Computed properties of In4GeS3 (Pmmn)

The starting structure is a calculated one from the Alexandria database (agm006056016).

Our DFT code relaxed the cell in r2SCAN, with our DFT code's soft PAW datasets, plane waves to 500 eV, Gaussian smearing of 0.1 eV. A copy was also relaxed with PBEsol (our DFT code) and the machine-learned potential SevenNet-l3i5.

Computing times, on virtual CPUs of a shared Intel Xeon server
Method | k-points | One run
r2SCAN (our DFT code) | 6×4×4 | 1.9 min on 8 CPUs
r2SCAN (VASP) | 6×4×4 | not given
PBEsol (our DFT code) | 6×4×4 | 1.7 min on 6 CPUs
r2SCAN+SOC (our DFT code) | 6×4×4 | 5.8 min on 6 CPUs
HISS (our DFT code) | 3×2×2 | 3.1 min on 2 CPUs
HSE06 (our DFT code) | 3×2×2 | 3.7 min on 2 CPUs
SevenNet-l3i5 | n/a | 1.2 s on 1 CPU
One run is the wall time to compute the 16-atom cell from scratch, at fixed geometry with those k-points, plus any analysis of its bands, orbitals and charges, which differs between methods.

The formation energy's elemental references include the S8 molecule. The density of states is a broadened average over interpolated bands, and can be 20% or more from the value at the Fermi level itself.

{"space_group": "Pmmn (No. 59, origin choice 1)", "abc_angstrom": [5.597, 8.665, 8.585], "angles": [90, 90, 90], "sites": [["S", "2b", 0, 0.5, 0.2064], ["S", "4e", 0, 0.2481, 0.6414], ["Ge", "2a", 0, 0, 0.132], ["In", "2a", 0, 0, 0.8161], ["In", "2b", 0.5, 0, 0.1349], ["In", "4e", 0, 0.2304, 0.3386]]}

Formation energy (eV/atom): r2SCAN gives −0.431, PBEsol gives −0.316, SevenNet-l3i5 gives −0.322
Volume per atom (Å³): r2SCAN gives 26.02, PBEsol gives 25.55, SevenNet-l3i5 gives 27.04
Density of states within 0.4 eV of E_F (states/eV per atom): r2SCAN gives 0.23, PBEsol gives 0.24
Highest phonon at Γ (cm⁻¹): PBEsol gives 257, SevenNet-l3i5 gives 240

It has no band gap in r2SCAN, and the states at the Fermi level are mainly In s and In p.

At 0 K, PBEsol finds almost no stiffness against one strain.